Relaxed structures: RuS2

One point defect at a time was put into RuS2: S vacancy; Ru vacancy; S-on-Ru antisite. The perfect cell has 24 atoms. Its lattice was held, and the atoms relaxed.

A neutral S vacancy in RuS2 (Pa-3), 24-atom cell, relaxed in r2SCAN (VASP):
{"group": "R3", "cell": {"a": 7.961, "c": 19.502}, "sites": [["Ru", "3a", 0, 0, 0.0001], ["Ru", "3a", 0, 0, 0.4974], ["Ru", "9b", 0.0018, 0.5006, 0.5013], ["Ru", "9b", 0.1705, 0.3475, 0.3316], ["S", "3a", 0, 0, 0.2092], ["S", "3a", 0, 0, 0.6917], ["S", "3a", 0, 0, 0.8073], ["S", "9b", 0.014, 0.2541, 0.0651], ["S", "9b", 0.0203, 0.2584, 0.5631], ["S", "9b", 0.0911, 0.6833, 0.6014], ["S", "9b", 0.0923, 0.6842, 0.1001]]}

A neutral S vacancy in RuS2 (Pa-3), 24-atom cell, relaxed in PBEsol (GPAW):
{"group": "R3", "cell": {"a": 7.892, "c": 19.332}, "sites": [["Ru", "3a", 0, 0, 0.4973], ["Ru", "3a", 0, 0, 0], ["Ru", "9b", 0.0016, 0.5007, 0.5011], ["Ru", "9b", 0.1701, 0.3466, 0.3318], ["S", "3a", 0, 0, 0.2084], ["S", "3a", 0, 0, 0.6911], ["S", "3a", 0, 0, 0.8082], ["S", "9b", 0.0112, 0.2528, 0.0648], ["S", "9b", 0.0178, 0.2568, 0.5627], ["S", "9b", 0.0898, 0.6806, 0.6019], ["S", "9b", 0.0903, 0.6813, 0.1003]]}

A neutral Ru vacancy in RuS2 (Pa-3), 24-atom cell, relaxed in r2SCAN (VASP):
{"group": "R-3", "cell": {"a": 7.961, "c": 19.502}, "sites": [["Ru", "3a", 0, 0, 0], ["Ru", "9d", 0, 0.5, 0.5], ["Ru", "9e", 0, 0.5, 0], ["S", "6c", 0, 0, 0.1945], ["S", "6c", 0, 0, 0.3062], ["S", "18f", 0.018, 0.2661, 0.566], ["S", "18f", 0.0239, 0.2618, 0.0654]]}

A neutral Ru vacancy in RuS2 (Pa-3), 24-atom cell, relaxed in PBEsol (GPAW):
{"group": "R-3", "cell": {"a": 7.892, "c": 19.332}, "sites": [["Ru", "3a", 0, 0, 0], ["Ru", "9d", 0, 0.5, 0.5], ["Ru", "9e", 0, 0.5, 0], ["S", "6c", 0, 0, 0.1935], ["S", "6c", 0, 0, 0.3071], ["S", "18f", 0.0151, 0.263, 0.5651], ["S", "18f", 0.0211, 0.2605, 0.065]]}

A neutral S-on-Ru antisite in RuS2 (Pa-3), 24-atom cell, relaxed in r2SCAN (VASP):
{"group": "R-3", "cell": {"a": 7.961, "c": 19.502}, "sites": [["Ru", "3a", 0, 0, 0], ["Ru", "9d", 0, 0.5, 0.5], ["Ru", "9e", 0, 0.5, 0], ["S", "3b", 0, 0, 0.5], ["S", "6c", 0, 0, 0.1934], ["S", "6c", 0, 0, 0.3086], ["S", "18f", 0.0135, 0.2748, 0.568], ["S", "18f", 0.0176, 0.259, 0.065]]}

A neutral S-on-Ru antisite in RuS2 (Pa-3), 24-atom cell, relaxed in PBEsol (GPAW):
{"group": "R-3", "cell": {"a": 7.892, "c": 19.332}, "sites": [["Ru", "3a", 0, 0, 0], ["Ru", "9d", 0, 0.5, 0.5], ["Ru", "9e", 0, 0.5, 0], ["S", "3b", 0, 0, 0.5], ["S", "6c", 0, 0, 0.192], ["S", "6c", 0, 0, 0.3092], ["S", "18f", 0.0101, 0.2708, 0.5672], ["S", "18f", 0.0126, 0.2564, 0.0643]]}
